Relaxed structures: CaPtGeSi2

In CaPtGeSi2, one Ge atom in 9 was replaced by Zn, As or Pb. All runs used one cell of 45 atoms, in which the atoms and the lattice relaxed.

CaPtGeSi2 (I4mm), relaxed in PBEsol:
{"group": "I4mm", "cell": {"a": 4.26, "c": 9.976}, "sites": [["Ca", "2a", 0, 0, 0.9967], ["Ge", "2a", 0, 0, 0.4021], ["Pt", "2a", 0, 0, 0.6478], ["Si", "4b", 0, 0.5, 0.2559]]}

CaPtGeSi2 (I4mm), relaxed in HSE06:
{"group": "I4mm", "cell": {"a": 4.267, "c": 10.048}, "sites": [["Ca", "2a", 0, 0, 0.9971], ["Ge", "2a", 0, 0, 0.4023], ["Pt", "2a", 0, 0, 0.648], ["Si", "4b", 0, 0.5, 0.2555]]}

CaPtGeSi2 (I4mm), relaxed in HISS:
{"group": "I4mm", "cell": {"a": 4.246, "c": 10.029}, "sites": [["Ca", "2a", 0, 0, 0.9969], ["Ge", "2a", 0, 0, 0.4024], ["Pt", "2a", 0, 0, 0.6479], ["Si", "4b", 0, 0.5, 0.2556]]}

Zn substituting for Ge in CaPtGeSi2 (I4mm), 1 in 9, relaxed in r2SCAN:
{"group": "I4mm", "cell": {"a": 12.805, "c": 10.051}, "sites": [["Ca", "2a", 0, 0, 0.0026], ["Ca", "8c", 0.1651, 0.1651, 0.5021], ["Ca", "8d", 0, 0.3331, 0.002], ["Ge", "8c", 0.1673, 0.1673, 0.0997], ["Ge", "8d", 0, 0.3317, 0.5984], ["Pt", "2a", 0, 0, 0.347], ["Pt", "8c", 0.1669, 0.1669, 0.8541], ["Pt", "8d", 0, 0.3341, 0.3515], ["Si", "4b", 0, 0.5, 0.2427], ["Si", "8d", 0, 0.1629, 0.7435], ["Si", "8d", 0, 0.1672, 0.2446], ["Si", "16e", 0.1656, 0.3326, 0.745], ["Zn", "2a", 0, 0, 0.5962]]}

Zn substituting for Ge in CaPtGeSi2 (I4mm), 1 in 9, relaxed in PBEsol:
{"group": "I4mm", "cell": {"a": 12.743, "c": 10.015}, "sites": [["Ca", "2a", 0, 0, 0.0029], ["Ca", "8c", 0.1651, 0.1651, 0.5021], ["Ca", "8d", 0, 0.3331, 0.002], ["Ge", "8c", 0.1674, 0.1674, 0.0995], ["Ge", "8d", 0, 0.3314, 0.5981], ["Pt", "2a", 0, 0, 0.3477], ["Pt", "8c", 0.1668, 0.1668, 0.8548], ["Pt", "8d", 0, 0.3341, 0.3524], ["Si", "4b", 0, 0.5, 0.2421], ["Si", "8d", 0, 0.1619, 0.7431], ["Si", "8d", 0, 0.1672, 0.2443], ["Si", "16e", 0.1653, 0.3326, 0.7449], ["Zn", "2a", 0, 0, 0.5955]]}

Zn substituting for Ge in CaPtGeSi2 (I4mm), 1 in 9, relaxed in HSE06:
{"group": "I4mm", "cell": {"a": 12.779, "c": 10.087}, "sites": [["Ca", "2a", 0, 0, 0.001], ["Ca", "8c", 0.1654, 0.1654, 0.5018], ["Ca", "8d", 0, 0.3331, 0.0021], ["Ge", "8c", 0.167, 0.167, 0.0991], ["Ge", "8d", 0, 0.3322, 0.5973], ["Pt", "2a", 0, 0, 0.3457], ["Pt", "8c", 0.1671, 0.1671, 0.8547], ["Pt", "8d", 0, 0.3343, 0.3517], ["Si", "4b", 0, 0.5, 0.243], ["Si", "8d", 0, 0.1667, 0.7447], ["Si", "8d", 0, 0.1674, 0.2448], ["Si", "16e", 0.1659, 0.3326, 0.7451], ["Zn", "2a", 0, 0, 0.5952]]}

Zn substituting for Ge in CaPtGeSi2 (I4mm), 1 in 9, relaxed in HISS:
{"group": "I4mm", "cell": {"a": 12.716, "c": 10.072}, "sites": [["Ca", "2a", 0, 0, 0.001], ["Ca", "8c", 0.1653, 0.1653, 0.5021], ["Ca", "8d", 0, 0.3331, 0.0027], ["Ge", "8c", 0.1669, 0.1669, 0.099], ["Ge", "8d", 0, 0.3324, 0.5971], ["Pt", "2a", 0, 0, 0.3453], ["Pt", "8c", 0.1672, 0.1672, 0.8548], ["Pt", "8d", 0, 0.3343, 0.3518], ["Si", "4b", 0, 0.5, 0.2431], ["Si", "8d", 0, 0.1675, 0.2446], ["Si", "8d", 0, 0.1681, 0.7447], ["Si", "16e", 0.1661, 0.3326, 0.7449], ["Zn", "2a", 0, 0, 0.5954]]}

As substituting for Ge in CaPtGeSi2 (I4mm), 1 in 9, relaxed in r2SCAN:
{"group": "I4mm", "cell": {"a": 12.863, "c": 9.994}, "sites": [["As", "2a", 0, 0, 0.601], ["Ca", "2a", 0, 0, 0.0015], ["Ca", "8c", 0.167, 0.167, 0.5033], ["Ca", "8d", 0, 0.3342, 0.0045], ["Ge", "8c", 0.1662, 0.1662, 0.0975], ["Ge", "8d", 0, 0.3335, 0.5987], ["Pt", "2a", 0, 0, 0.3508], ["Pt", "8c", 0.1662, 0.1662, 0.8499], ["Pt", "8d", 0, 0.3329, 0.3516], ["Si", "4b", 0, 0.5, 0.2457], ["Si", "8d", 0, 0.1667, 0.2436], ["Si", "8d", 0, 0.1711, 0.7451], ["Si", "16e", 0.1663, 0.3328, 0.2441]]}

As substituting for Ge in CaPtGeSi2 (I4mm), 1 in 9, relaxed in PBEsol:
{"group": "I4mm", "cell": {"a": 12.81, "c": 9.946}, "sites": [["As", "2a", 0, 0, 0.6012], ["Ca", "2a", 0, 0, 0.0023], ["Ca", "8c", 0.1671, 0.1671, 0.5032], ["Ca", "8d", 0, 0.3341, 0.0044], ["Ge", "8c", 0.1662, 0.1662, 0.0974], ["Ge", "8d", 0, 0.3336, 0.5984], ["Pt", "2a", 0, 0, 0.3523], ["Pt", "8c", 0.1662, 0.1662, 0.8506], ["Pt", "8d", 0, 0.3329, 0.3521], ["Si", "4b", 0, 0.5, 0.2453], ["Si", "8d", 0, 0.1666, 0.2436], ["Si", "8d", 0, 0.1704, 0.7446], ["Si", "16e", 0.1663, 0.3329, 0.2438]]}

As substituting for Ge in CaPtGeSi2 (I4mm), 1 in 9, relaxed in HSE06:
{"group": "I4mm", "cell": {"a": 12.826, "c": 10.021}, "sites": [["As", "2a", 0, 0, 0.6005], ["Ca", "2a", 0, 0, 0.0015], ["Ca", "8c", 0.1672, 0.1672, 0.5029], ["Ca", "8d", 0, 0.3342, 0.0042], ["Ge", "8c", 0.1662, 0.1662, 0.0969], ["Ge", "8d", 0, 0.3332, 0.5982], ["Pt", "2a", 0, 0, 0.3518], ["Pt", "8c", 0.1661, 0.1661, 0.8503], ["Pt", "8d", 0, 0.3328, 0.3522], ["Si", "4b", 0, 0.5, 0.246], ["Si", "8d", 0, 0.1666, 0.2438], ["Si", "8d", 0, 0.1701, 0.7449], ["Si", "16e", 0.1662, 0.3329, 0.2444]]}

As substituting for Ge in CaPtGeSi2 (I4mm), 1 in 9, relaxed in HISS:
{"group": "I4mm", "cell": {"a": 12.764, "c": 10.0}, "sites": [["As", "2a", 0, 0, 0.6004], ["Ca", "2a", 0, 0, 0.0016], ["Ca", "8c", 0.1674, 0.1674, 0.5031], ["Ca", "8d", 0, 0.3343, 0.0044], ["Ge", "8c", 0.1661, 0.1661, 0.0969], ["Ge", "8d", 0, 0.333, 0.5983], ["Pt", "2a", 0, 0, 0.3518], ["Pt", "8c", 0.1661, 0.1661, 0.8504], ["Pt", "8d", 0, 0.3327, 0.3523], ["Si", "4b", 0, 0.5, 0.2458], ["Si", "8d", 0, 0.1666, 0.2436], ["Si", "8d", 0, 0.1702, 0.7447], ["Si", "16e", 0.1662, 0.3328, 0.2443]]}

Pb substituting for Ge in CaPtGeSi2 (I4mm), 1 in 9, relaxed in r2SCAN:
{"group": "I4mm", "cell": {"a": 12.922, "c": 10.06}, "sites": [["Ca", "2a", 0, 0, 0.9956], ["Ca", "8c", 0.1703, 0.1703, 0.5026], ["Ca", "8d", 0, 0.3346, 0.0058], ["Ge", "8c", 0.166, 0.166, 0.098], ["Ge", "8d", 0, 0.3357, 0.5971], ["Pb", "2a", 0, 0, 0.6012], ["Pt", "2a", 0, 0, 0.3346], ["Pt", "8c", 0.1689, 0.1689, 0.8524], ["Pt", "8d", 0, 0.3338, 0.3505], ["Si", "4b", 0, 0.5, 0.2447], ["Si", "8d", 0, 0.1687, 0.2412], ["Si", "8d", 0, 0.1832, 0.7528], ["Si", "16e", 0.1661, 0.3323, 0.244]]}

Pb substituting for Ge in CaPtGeSi2 (I4mm), 1 in 9, relaxed in PBEsol:
{"group": "I4mm", "cell": {"a": 12.868, "c": 10.012}, "sites": [["Ca", "2a", 0, 0, 0.9963], ["Ca", "8c", 0.1701, 0.1701, 0.5024], ["Ca", "8d", 0, 0.3346, 0.0056], ["Ge", "8c", 0.1661, 0.1661, 0.0977], ["Ge", "8d", 0, 0.3355, 0.5968], ["Pb", "2a", 0, 0, 0.6014], ["Pt", "2a", 0, 0, 0.3354], ["Pt", "8c", 0.1689, 0.1689, 0.8529], ["Pt", "8d", 0, 0.3338, 0.3512], ["Si", "4b", 0, 0.5, 0.2446], ["Si", "8d", 0, 0.1688, 0.241], ["Si", "8d", 0, 0.1822, 0.753], ["Si", "16e", 0.166, 0.3324, 0.2437]]}

Pb substituting for Ge in CaPtGeSi2 (I4mm), 1 in 9, relaxed in HSE06:
{"group": "I4mm", "cell": {"a": 12.884, "c": 10.09}, "sites": [["Ca", "2a", 0, 0, 0.9955], ["Ca", "8c", 0.1702, 0.1702, 0.5021], ["Ca", "8d", 0, 0.3345, 0.0054], ["Ge", "8c", 0.1659, 0.1659, 0.0974], ["Ge", "8d", 0, 0.3354, 0.5966], ["Pb", "2a", 0, 0, 0.6006], ["Pt", "2a", 0, 0, 0.3355], ["Pt", "8c", 0.1689, 0.1689, 0.8529], ["Pt", "8d", 0, 0.3338, 0.351], ["Si", "4b", 0, 0.5, 0.2447], ["Si", "8d", 0, 0.1687, 0.2415], ["Si", "8d", 0, 0.1821, 0.7527], ["Si", "16e", 0.1661, 0.3322, 0.2443]]}

Pb substituting for Ge in CaPtGeSi2 (I4mm), 1 in 9, relaxed in HISS:
{"group": "I4mm", "cell": {"a": 12.819, "c": 10.076}, "sites": [["Ca", "2a", 0, 0, 0.9957], ["Ca", "8c", 0.1702, 0.1702, 0.5025], ["Ca", "8d", 0, 0.3344, 0.0057], ["Ge", "8c", 0.1658, 0.1658, 0.0972], ["Ge", "8d", 0, 0.3355, 0.5966], ["Pb", "2a", 0, 0, 0.6003], ["Pt", "2a", 0, 0, 0.3356], ["Pt", "8c", 0.1689, 0.1689, 0.853], ["Pt", "8d", 0, 0.3338, 0.3511], ["Si", "4b", 0, 0.5, 0.2445], ["Si", "8d", 0, 0.1687, 0.2413], ["Si", "8d", 0, 0.1824, 0.7523], ["Si", "16e", 0.1661, 0.3321, 0.2443]]}
